Computed properties of CaIn2PbI3Br3 (P1)

CaIn2PbI3Br3 was built from CaIn2PbBr6 (R3) by replacing 50% of the Br by I in an ordered pattern.

r2SCAN: meta-GGA DFT (our DFT code), gave the structure
HSE06: hybrid DFT (our DFT code), relaxed for itself
PBEsol: plane-wave DFT (our DFT code), relaxed for itself

Computing times, on virtual CPUs of a shared AMD EPYC server
Method | k-points | One run
r2SCAN (our DFT code) | 4×4×4 | 3 min on 1 CPU
PBEsol (our DFT code) | 4×4×4 | 1.7 min on 1 CPU
r2SCAN+SOC (our DFT code) | 4×4×4 | 2.7 min on 6 CPUs
DD-r2SCANH (VASP) | 2×2×2 | not given
HSE06 (our DFT code) | 2×2×2 | 94 s on 1 CPU
One run is the wall time to compute the 10-atom cell from scratch, at fixed geometry with those k-points, plus any analysis of its bands, orbitals and charges, which differs between methods. One run of DD-r2SCANH (VASP) leaves out the run for its permittivity. Semilocal runs correct the energies, forces and stresses of HSE06 (our DFT code) for a coarse k-mesh, and a single run's time leaves them out.

Spin-orbit coupling is left out of the properties listed below, though the crystal holds I and Pb. The formation energy's elemental references include the Br2 molecule and the I2 molecule. The HSE06 k-mesh is coarse, which can put its gap about 0.05 eV off.

data_CaIn2PbI3Br3
_symmetry_space_group_name_H-M 'P1'
_symmetry_Int_Tables_number 1
_cell_length_a 7.891
_cell_length_b 8.278
_cell_length_c 8.348
_cell_angle_alpha 117.88
_cell_angle_beta 92.53
_cell_angle_gamma 116.62
loop_
_atom_site_label
_atom_site_fract_x
_atom_site_fract_y
_atom_site_fract_z
Ca1 0.9897 0.9951 0.0151
I1 0.8482 0.5067 0.7786
I2 0.2275 0.0835 0.7455
Br1 0.651 0.9553 0.8197
I3 0.1587 0.4974 0.2515
Br2 0.8213 0.9627 0.3034
Br3 0.3526 0.1135 0.2607
In1 0.2301 0.425 0.6171
In2 0.6774 0.3999 0.1156
Pb1 0.5115 0.9969 0.4968

Method | Band gap (eV) | Formation energy (eV/atom) | Volume per atom (Å³) | Mean static permittivity
r2SCAN | 3.04 | −1.247 | 40.81 | 17.8
HSE06 | 3.47 | −1.147 | 41.56 | n/a
PBEsol | 2.49 | −1.099 | 38.72 | 15.2

In r2SCAN the valence edge is mainly I p and In s.

At 0 K, r2SCAN finds no imaginary vibration at the zone centre. Its r2SCAN energy of mixing from CaIn2PbBr6 and CaIn2PbI6 in the R3 structure is +4 meV/atom.